Relaxed structures: Ni8AgCu3Sn4

In Ni8AgCu3Sn4, one Sn atom in 8 (next to 4 Ag, 2 Cu and 8 Ni) was replaced by Zn or Ga. All runs used one cell of 32 atoms, in which the atoms and the lattice relaxed.

Ni8AgCu3Sn4 (P4/mmm), relaxed in HISS:
{"group": "P4/mmm", "cell": {"a": 4.235, "c": 11.732}, "sites": [["Ag", "1d", 0.5, 0.5, 0.5], ["Cu", "1c", 0.5, 0.5, 0], ["Cu", "2g", 0, 0, 0.2454], ["Ni", "4i", 0, 0.5, 0.1211], ["Ni", "4i", 0, 0.5, 0.3644], ["Sn", "1a", 0, 0, 0], ["Sn", "1b", 0, 0, 0.5], ["Sn", "2h", 0.5, 0.5, 0.2434]]}

Ni8AgCu3Sn4 (P4/mmm), relaxed in HSE06:
{"group": "P4/mmm", "cell": {"a": 4.258, "c": 11.78}, "sites": [["Ag", "1d", 0.5, 0.5, 0.5], ["Cu", "1c", 0.5, 0.5, 0], ["Cu", "2g", 0, 0, 0.2454], ["Ni", "4i", 0, 0.5, 0.121], ["Ni", "4i", 0, 0.5, 0.3642], ["Sn", "1a", 0, 0, 0], ["Sn", "1b", 0, 0, 0.5], ["Sn", "2h", 0.5, 0.5, 0.2433]]}

Zn substituting for Sn (next to 4 Ag, 2 Cu and 8 Ni) in Ni8AgCu3Sn4 (P4/mmm), 1 in 8, relaxed in r2SCAN:
{"group": "I4/mmm", "cell": {"a": 5.527, "c": 27.424}, "sites": [["Ag", "4c", 0, 0.5, 0], ["Cu", "4d", 0, 0.5, 0.25], ["Cu", "4e", 0, 0, 0.125], ["Cu", "4e", 0, 0, 0.373], ["Ni", "16m", 0.2439, 0.2439, 0.435], ["Ni", "16m", 0.2476, 0.2476, 0.1881], ["Sn", "2a", 0, 0, 0], ["Sn", "4e", 0, 0, 0.251], ["Sn", "8g", 0, 0.5, 0.1263], ["Zn", "2b", 0, 0, 0.5]]}

Zn substituting for Sn (next to 4 Ag, 2 Cu and 8 Ni) in Ni8AgCu3Sn4 (P4/mmm), 1 in 8, relaxed in PBEsol:
{"group": "I4/mmm", "cell": {"a": 5.487, "c": 27.487}, "sites": [["Ag", "4c", 0, 0.5, 0], ["Cu", "4d", 0, 0.5, 0.25], ["Cu", "4e", 0, 0, 0.1248], ["Cu", "4e", 0, 0, 0.3731], ["Ni", "16m", 0.2438, 0.2438, 0.4352], ["Ni", "16m", 0.2474, 0.2474, 0.188], ["Sn", "2a", 0, 0, 0], ["Sn", "4e", 0, 0, 0.2511], ["Sn", "8g", 0, 0.5, 0.1262], ["Zn", "2b", 0, 0, 0.5]]}

Zn substituting for Sn (next to 4 Ag, 2 Cu and 8 Ni) in Ni8AgCu3Sn4 (P4/mmm), 1 in 8, relaxed in HISS (doubtful: it relaxed to a cell whose proportions differ from the given one's by over 8%):
{"group": "I4/mmm", "cell": {"a": 5.736, "c": 25.284}, "sites": [["Ag", "4c", 0, 0.5, 0], ["Cu", "4d", 0, 0.5, 0.25], ["Cu", "4e", 0, 0, 0.1268], ["Cu", "4e", 0, 0, 0.3732], ["Ni", "16m", 0.2481, 0.2481, 0.4339], ["Ni", "16m", 0.2494, 0.2494, 0.1885], ["Sn", "2a", 0, 0, 0], ["Sn", "4e", 0, 0, 0.2504], ["Sn", "8g", 0, 0.5, 0.1272], ["Zn", "2b", 0, 0, 0.5]]}

Ga substituting for Sn (next to 4 Ag, 2 Cu and 8 Ni) in Ni8AgCu3Sn4 (P4/mmm), 1 in 8, relaxed in r2SCAN:
{"group": "I4/mmm", "cell": {"a": 5.961, "c": 23.615}, "sites": [["Ag", "4c", 0, 0.5, 0], ["Cu", "4d", 0, 0.5, 0.25], ["Cu", "4e", 0, 0, 0.1231], ["Cu", "4e", 0, 0, 0.3717], ["Ga", "2b", 0, 0, 0.5], ["Ni", "16m", 0.2388, 0.2388, 0.4347], ["Ni", "16m", 0.2447, 0.2447, 0.1885], ["Sn", "2a", 0, 0, 0], ["Sn", "4e", 0, 0, 0.2522], ["Sn", "8g", 0, 0.5, 0.1272]]}

Ga substituting for Sn (next to 4 Ag, 2 Cu and 8 Ni) in Ni8AgCu3Sn4 (P4/mmm), 1 in 8, relaxed in PBEsol:
{"group": "I4/mmm", "cell": {"a": 5.932, "c": 23.573}, "sites": [["Ag", "4c", 0, 0.5, 0], ["Cu", "4d", 0, 0.5, 0.25], ["Cu", "4e", 0, 0, 0.1224], ["Cu", "4e", 0, 0, 0.3712], ["Ga", "2b", 0, 0, 0.5], ["Ni", "16m", 0.2381, 0.2381, 0.4349], ["Ni", "16m", 0.2423, 0.2423, 0.1884], ["Sn", "2a", 0, 0, 0], ["Sn", "4e", 0, 0, 0.2533], ["Sn", "8g", 0, 0.5, 0.127]]}

Ga substituting for Sn (next to 4 Ag, 2 Cu and 8 Ni) in Ni8AgCu3Sn4 (P4/mmm), 1 in 8, relaxed in HISS:
{"group": "I4/mmm", "cell": {"a": 5.952, "c": 23.463}, "sites": [["Ag", "4c", 0, 0.5, 0], ["Cu", "4d", 0, 0.5, 0.25], ["Cu", "4e", 0, 0, 0.1246], ["Cu", "4e", 0, 0, 0.3728], ["Ga", "2b", 0, 0, 0.5], ["Ni", "16m", 0.2423, 0.2423, 0.4346], ["Ni", "16m", 0.2488, 0.2488, 0.1886], ["Sn", "2a", 0, 0, 0], ["Sn", "4e", 0, 0, 0.2503], ["Sn", "8g", 0, 0.5, 0.1272]]}

Ga substituting for Sn (next to 4 Ag, 2 Cu and 8 Ni) in Ni8AgCu3Sn4 (P4/mmm), 1 in 8, relaxed in HSE06:
{"group": "I4/mmm", "cell": {"a": 5.984, "c": 23.545}, "sites": [["Ag", "4c", 0, 0.5, 0], ["Cu", "4d", 0, 0.5, 0.25], ["Cu", "4e", 0, 0, 0.1244], ["Cu", "4e", 0, 0, 0.3727], ["Ga", "2b", 0, 0, 0.5], ["Ni", "16m", 0.2418, 0.2418, 0.4347], ["Ni", "16m", 0.2483, 0.2483, 0.1885], ["Sn", "2a", 0, 0, 0], ["Sn", "4e", 0, 0, 0.2505], ["Sn", "8g", 0, 0.5, 0.1271]]}
